Computed properties of HfAuB4 (P6/mmm)

HfAuB4 was modelled from MgB2 (P6/mmm) by making a 1 + 1 superlattice of Mg and Au (0001) planes, then replacing Mg by Hf.

How was it computed?
r2SCAN: meta-GGA DFT (VASP), gave the structure
PBEsol: plane-wave DFT (VASP), relaxed for itself
RPA@r2SCAN: random-phase approximation (VASP), at the r2SCAN geometry
MACE-MPA-0: machine-learned potential, relaxed for itself

Computing times, on virtual CPUs of a shared Intel Xeon server
Method | k-points | One run
r2SCAN (VASP) | 14×14×5 | not given
r2SCAN (GPAW) | 14×14×5 | 3.6 min on 2 CPUs
PBEsol (VASP) | 14×14×5 | not given
mBEEF (VASP) | 14×14×5 | not given
MS2 (GPAW) | 14×14×5 | 2.9 min on 2 CPUs
HSE06 (VASP) | 12×12×4 | not given
RPA@r2SCAN (VASP) | n/a | not given
MACE-MPA-0 | n/a | under 1 s on 1 CPU
One run is the wall time to compute the 6-atom cell from scratch, at fixed geometry with those k-points, plus any analysis of its bands, orbitals and charges, which differs between methods. HSE06 (VASP) takes its exact exchange from every second k-point along each axis. The RPA's time for a cell covers about twenty starts of its program, on the primitive cell and several k-meshes, which count as one run.

A machine-learned potential finds that this structure, once disturbed, distorts and gains at least 176 meV per atom. The RPA's numerical error is about 5 meV per atom in a crystal with a clear gap and 15 in one without, or at times three times that, so it doesn't resolve smaller differences. The density of states is a broadened average over interpolated bands, and can be 20% or more from the value at the Fermi level itself.

Where are the atoms?
The crystal is hexagonal (P6/mmm). Its primitive cell in extended XYZ format, in Å:
6
Lattice="3.1092 0 0 -1.5546 2.6926 0 0 0 7.4975" pbc="T T T"
B 0 1.795 2.057
B 0 1.795 5.441
B 1.555 0.898 2.057
B 1.555 0.898 5.441
Au 0 0 0
Hf 0 0 3.749

What does the calculation predict?
Formation energy (eV/atom): r2SCAN gives −0.072, PBEsol gives −0.104, RPA@r2SCAN gives −0.063, MACE-MPA-0 gives −0.158
Volume per atom (Å³): r2SCAN gives 10.46, PBEsol gives 10.13, MACE-MPA-0 gives 10.21
Density of states at E_F (states/eV per atom): r2SCAN gives 0.33, PBEsol gives 0.32
Highest phonon at Γ (cm⁻¹): PBEsol gives 838, MACE-MPA-0 gives 709

It has no band gap in r2SCAN. It has none in HSE06 either.

What is known of its stability?
At 0 K, PBEsol finds it unstable against strain.